Crystal record: Sn2HfSiO8 (P2)

Sn2HfSiO8 was derived from Sn2GeSiO8 (P2; itself made from GeO2 by substitution) by replacing Ge by Hf.

r2SCAN: meta-GGA DFT (our DFT code), gave the structure
PBEsol: plane-wave DFT (our DFT code), relaxed for itself
SevenNet-0: machine-learned potential, relaxed for itself

Computing times, on virtual CPUs of a shared Intel Xeon (Granite Rapids) server
Method | k-points | One run
r2SCAN (our DFT code) | 6×5×6 | 1.9 min on 2 CPUs
r2SCAN (VASP) | 6×5×6 | not given
PBEsol (our DFT code) | 6×5×6 | 2.5 min on 1 CPU
r2SCAN+rVV10 (our DFT code) | 6×5×6 | 1.9 min on 1 CPU
SevenNet-0 | n/a | under 1 s on 1 CPU
One run is the wall time to compute the 12-atom cell from scratch, at fixed geometry with those k-points, plus any analysis of its bands, orbitals and charges, which differs between methods.

The crystal is monoclinic (P2). Its primitive cell in extended XYZ format, in Å:
12
Lattice="4.625 0 0.0435 0 -5.5708 0 -0.0494 0 -5.0516" pbc="T T T"
O 3.41 -4.861 -0.755
O 1.321 -3.448 -1.472
O 3.255 -3.448 -3.536
O 1.166 -4.861 -4.253
O 3.609 -0.603 -3.298
O 1.245 -2.301 -4.237
O 3.331 -2.301 -0.771
O 0.966 -0.603 -1.71
Si 2.312 -3.678 0.022
Hf 2.288 -1.874 -2.504
Sn 0 -0.912 0
Sn -0.025 -4.536 -2.526

Hf has 6 O at 2.00 to 2.12 Å; Si has 6 O at 1.79 to 1.89 Å; Sn has 6 O at 1.99 to 2.18 Å.

At 0 K, SevenNet-0 finds no imaginary vibration in a supercell of 48 atoms.

Property | r2SCAN | PBEsol | SevenNet-0
Band gap (eV) | 3.23 | 2.45 | n/a
Formation energy (eV/atom) | −2.493 | −2.354 | −2.308
Volume per atom (Å³) | 10.85 | 10.88 | 11.19
Bulk modulus (GPa) | n/a | n/a | 198
Harmonic-mean electron mass (m_e) | 0.344 | 0.319 | n/a

In r2SCAN the gap is nearly direct; the valence edge is mainly O p; the conduction edge is mainly Sn s and O s.